Ge2ZrSnO6 (Fm-3m)

Ge2ZrSnO6 was built from Pb2ZrTiO6 (I4mm; itself made from PbTiO3 by substitution) by replacing Ti by Sn, then replacing Pb by Ba, then replacing Ba by Ge.

The geometry is from PBEsol (VASP, 520 eV cutoff) under symmetry constraints. Single-point runs followed with mBJ (VASP). Values from the machine-learned potential MACE-MPA-0 follow a separate relaxation.

Computing times, on virtual CPUs of a shared server
Method | k-points | One run
PBEsol (VASP) | 6×6×6 | 70 s on 1 CPU
mBJ (VASP) | 6×6×6 | 3.3 min on 1 CPU
MACE-MPA-0 | n/a | under 1 s on 1 CPU
One run is the wall time to compute the 10-atom cell from scratch, at fixed geometry with those k-points, plus any analysis of its bands, orbitals and charges, which differs between methods.

A machine-learned potential finds that this structure, once disturbed, distorts and gains at least 299 meV per atom.

Property | Method and value
Band gap (eV) | PBEsol gives 1.58, mBJ gives 2.55
Formation energy (eV/atom) | PBEsol gives −1.636, MACE-MPA-0 gives −1.653
Volume per atom (Å³) | PBEsol gives 13.27, MACE-MPA-0 gives 13.75
Harmonic-mean electron mass (m_e) | PBEsol gives 0.298, mBJ gives 0.373
Long-wavelength refractive index | PBEsol gives 2.82
Highest TO phonon at Γ (cm⁻¹) | PBEsol gives 874, MACE-MPA-0 gives 861

In PBEsol the gap is nearly direct; the valence edge is mainly O p; the conduction edge is mainly Ge p.

At 0 K, PBEsol finds it unstable, with imaginary vibration at the zone centre (down to 263i cm⁻¹).

The crystal is cubic (Fm-3m). Its primitive cell in extended XYZ format, in Å:
10
Lattice="-2.8626 2.8626 4.0483 2.8626 -2.8626 4.0483 2.8626 2.8626 -4.0483" pbc="T T T"
O 1.441 1.441 -1.87
O 1.421 -1.421 2.178
O 0 0 4.188
O 1.421 1.421 2.178
O -1.421 1.421 2.178
O 0 0 0.168
Sn 0 0 2.178
Zr 0 0 6.226
Ge 0 2.863 0.154
Ge 2.863 0 0.154

Zr has 6 O at 2.04 Å; Sn has 6 O at 2.01 Å.